Ti3NiSi8 (Pm-3m)

Ti3NiSi8 was modelled from NiSi2 (Fm-3m) by replacing 75% of the Ni by Co in an ordered pattern, then replacing Co by Ti.

Structure relaxed by LDA in the program GPAW. Relaxed separately: the machine-learned potential PET-OMat-S, LAK (VASP) and PBEsol (VASP).

Computing times, on virtual CPUs of a shared server
Method | k-points | One run
LDA (GPAW) | 6×6×6 | 2.4 min on 2 CPUs
PBEsol (VASP) | 6×6×6 | not given
LAK (VASP) | 6×6×6 | not given
PET-OMat-S | n/a | under 1 s on 1 CPU
One run is the wall time to compute the 12-atom cell from scratch, at fixed geometry with those k-points, plus any analysis of its bands, orbitals and charges, which differs between methods.

A machine-learned potential finds that this structure, once disturbed, distorts and gains at least 156 meV per atom. The density of states is a broadened average over interpolated bands, and can be 20% or more from the value at the Fermi level itself. The properties listed below are for a state with no moment on Ni.

Cubic, Pm-3m (No. 221), with a = 5.747 Å
Si 8g (0.224, 0.224, 0.224)
Ti 3c (0, 1/2, 1/2)
Ni 1a (0, 0, 0)

Property | Method and value
Formation energy (eV/atom) | LDA gives −0.185, PET-OMat-S gives −0.127, LAK gives 0.022, PBEsol gives −0.184
Volume per atom (Å³) | LDA gives 15.82, PET-OMat-S gives 16.44, LAK gives 16.76, PBEsol gives 16.15
Bulk modulus (GPa) | PET-OMat-S gives 103
Density of states within 0.4 eV of E_F (states/eV per atom) | LDA gives 0.63, LAK gives 0.57, PBEsol gives 0.64
Shear modulus (GPa) | PET-OMat-S gives 29
Debye temperature from elasticity (K) | PET-OMat-S gives 376
Highest phonon at Γ (cm⁻¹) | PET-OMat-S gives 395

It has no band gap in LDA, and the states at the Fermi level are mainly Ti d.

At 0 K, LDA in the program VASP finds it unstable, with imaginary vibration at the zone centre (down to 72i cm⁻¹).